Relaxed structures: GaAlAsSb

Biaxial strain was applied to GaAlAsSb in the (0001) plane. Positive strain is tensile. Indices refer to the conventional cell of the ordered crystal (P3m1). The atoms and the rest of the lattice relaxed, so that the only stress is the imposed one.

GaAlAsSb (P3m1), relaxed in r2SCAN+D4 (VASP):
{"group": "P3m1", "cell": {"a": 4.147, "c": 6.859}, "sites": [["Al", "1b", "1/3", "2/3", 0.9832], ["As", "1c", "2/3", "1/3", 0.8755], ["Ga", "1c", "2/3", "1/3", 0.5165], ["Sb", "1b", "1/3", "2/3", 0.3728]]}

GaAlAsSb (P3m1), relaxed in mBEEF (VASP):
{"group": "P3m1", "cell": {"a": 4.158, "c": 6.909}, "sites": [["Al", "1b", "1/3", "2/3", 0.9835], ["As", "1c", "2/3", "1/3", 0.8748], ["Ga", "1c", "2/3", "1/3", 0.5175], ["Sb", "1b", "1/3", "2/3", 0.3723]]}

GaAlAsSb (P3m1), -1.2% biaxial strain in the (0001) plane, relaxed in r2SCAN (VASP):
{"group": "P3m1", "cell": {"a": 4.113, "c": 6.914}, "sites": [["Al", "1b", "1/3", "2/3", 0.9842], ["As", "1c", "2/3", "1/3", 0.8743], ["Ga", "1c", "2/3", "1/3", 0.5178], ["Sb", "1b", "1/3", "2/3", 0.3717]]}

GaAlAsSb (P3m1), -1.2% biaxial strain in the (0001) plane, relaxed in PBEsol (Quantum ESPRESSO):
{"group": "P3m1", "cell": {"a": 4.105, "c": 6.893}, "sites": [["Al", "1b", "1/3", "2/3", 0.9848], ["As", "1c", "2/3", "1/3", 0.8743], ["Ga", "1c", "2/3", "1/3", 0.5173], ["Sb", "1b", "1/3", "2/3", 0.3715]]}

GaAlAsSb (P3m1), -1.2% biaxial strain in the (0001) plane, relaxed in r2SCAN+D4 (VASP):
{"group": "P3m1", "cell": {"a": 4.098, "c": 6.892}, "sites": [["Al", "1b", "1/3", "2/3", 0.9842], ["As", "1c", "2/3", "1/3", 0.8744], ["Ga", "1c", "2/3", "1/3", 0.518], ["Sb", "1b", "1/3", "2/3", 0.3714]]}

GaAlAsSb (P3m1), -1.2% biaxial strain in the (0001) plane, relaxed in mBEEF (VASP):
{"group": "P3m1", "cell": {"a": 4.107, "c": 6.939}, "sites": [["Al", "1b", "1/3", "2/3", 0.9852], ["As", "1c", "2/3", "1/3", 0.874], ["Ga", "1c", "2/3", "1/3", 0.5171], ["Sb", "1b", "1/3", "2/3", 0.3717]]}

GaAlAsSb (P3m1), -2.4% biaxial strain in the (0001) plane, relaxed in r2SCAN (VASP):
{"group": "P3m1", "cell": {"a": 4.063, "c": 6.95}, "sites": [["Al", "1b", "1/3", "2/3", 0.9853], ["As", "1c", "2/3", "1/3", 0.8731], ["Ga", "1c", "2/3", "1/3", 0.5193], ["Sb", "1b", "1/3", "2/3", 0.3703]]}

GaAlAsSb (P3m1), -2.4% biaxial strain in the (0001) plane, relaxed in PBEsol (Quantum ESPRESSO):
{"group": "P3m1", "cell": {"a": 4.055, "c": 6.933}, "sites": [["Al", "1b", "1/3", "2/3", 0.9861], ["As", "1c", "2/3", "1/3", 0.8729], ["Ga", "1c", "2/3", "1/3", 0.5189], ["Sb", "1b", "1/3", "2/3", 0.37]]}

GaAlAsSb (P3m1), -2.4% biaxial strain in the (0001) plane, relaxed in r2SCAN+D4 (VASP):
{"group": "P3m1", "cell": {"a": 4.048, "c": 6.927}, "sites": [["Al", "1b", "1/3", "2/3", 0.9854], ["As", "1c", "2/3", "1/3", 0.8732], ["Ga", "1c", "2/3", "1/3", 0.5193], ["Sb", "1b", "1/3", "2/3", 0.3701]]}

GaAlAsSb (P3m1), -2.4% biaxial strain in the (0001) plane, relaxed in mBEEF (VASP):
{"group": "P3m1", "cell": {"a": 4.057, "c": 6.971}, "sites": [["Al", "1b", "1/3", "2/3", 0.9869], ["As", "1c", "2/3", "1/3", 0.8731], ["Ga", "1c", "2/3", "1/3", 0.5172], ["Sb", "1b", "1/3", "2/3", 0.3708]]}

GaAlAsSb (P3m1), -3.6% biaxial strain in the (0001) plane, relaxed in r2SCAN (VASP):
{"group": "P3m1", "cell": {"a": 4.013, "c": 6.987}, "sites": [["Al", "1b", "1/3", "2/3", 0.9865], ["As", "1c", "2/3", "1/3", 0.8718], ["Ga", "1c", "2/3", "1/3", 0.5208], ["Sb", "1b", "1/3", "2/3", 0.3689]]}

GaAlAsSb (P3m1), -3.6% biaxial strain in the (0001) plane, relaxed in PBEsol (Quantum ESPRESSO):
{"group": "P3m1", "cell": {"a": 4.005, "c": 6.974}, "sites": [["Al", "1b", "1/3", "2/3", 0.9875], ["As", "1c", "2/3", "1/3", 0.8715], ["Ga", "1c", "2/3", "1/3", 0.5206], ["Sb", "1b", "1/3", "2/3", 0.3685]]}

GaAlAsSb (P3m1), -3.6% biaxial strain in the (0001) plane, relaxed in r2SCAN+D4 (VASP):
{"group": "P3m1", "cell": {"a": 3.998, "c": 6.963}, "sites": [["Al", "1b", "1/3", "2/3", 0.9867], ["As", "1c", "2/3", "1/3", 0.8719], ["Ga", "1c", "2/3", "1/3", 0.5208], ["Sb", "1b", "1/3", "2/3", 0.3686]]}

GaAlAsSb (P3m1), -3.6% biaxial strain in the (0001) plane, relaxed in mBEEF (VASP):
{"group": "P3m1", "cell": {"a": 4.007, "c": 7.012}, "sites": [["Al", "1b", "1/3", "2/3", 0.9884], ["As", "1c", "2/3", "1/3", 0.8721], ["Ga", "1c", "2/3", "1/3", 0.5182], ["Sb", "1b", "1/3", "2/3", 0.3694]]}

GaAlAsSb (P3m1), -3.6% biaxial strain in the (0001) plane, other dimensions held, relaxed in r2SCAN (VASP):
{"group": "P3m1", "cell": {"a": 4.013, "c": 6.881}, "sites": [["Al", "1b", "1/3", "2/3", 0.9854], ["As", "1c", "2/3", "1/3", 0.8732], ["Ga", "1c", "2/3", "1/3", 0.5201], ["Sb", "1b", "1/3", "2/3", 0.3693]]}

GaAlAsSb (P3m1), -3.6% biaxial strain in the (0001) plane, other dimensions held, relaxed in PBEsol (Quantum ESPRESSO):
{"group": "P3m1", "cell": {"a": 4.005, "c": 6.856}, "sites": [["Al", "1b", "1/3", "2/3", 0.9861], ["As", "1c", "2/3", "1/3", 0.8731], ["Ga", "1c", "2/3", "1/3", 0.5197], ["Sb", "1b", "1/3", "2/3", 0.369]]}

GaAlAsSb (P3m1), -3.6% biaxial strain in the (0001) plane, other dimensions held, relaxed in r2SCAN+D4 (VASP):
{"group": "P3m1", "cell": {"a": 3.998, "c": 6.859}, "sites": [["Al", "1b", "1/3", "2/3", 0.9855], ["As", "1c", "2/3", "1/3", 0.8732], ["Ga", "1c", "2/3", "1/3", 0.5202], ["Sb", "1b", "1/3", "2/3", 0.369]]}

GaAlAsSb (P3m1), -3.6% biaxial strain in the (0001) plane, other dimensions held, relaxed in mBEEF (VASP):
{"group": "P3m1", "cell": {"a": 4.007, "c": 6.909}, "sites": [["Al", "1b", "1/3", "2/3", 0.9856], ["As", "1c", "2/3", "1/3", 0.8729], ["Ga", "1c", "2/3", "1/3", 0.5208], ["Sb", "1b", "1/3", "2/3", 0.3687]]}
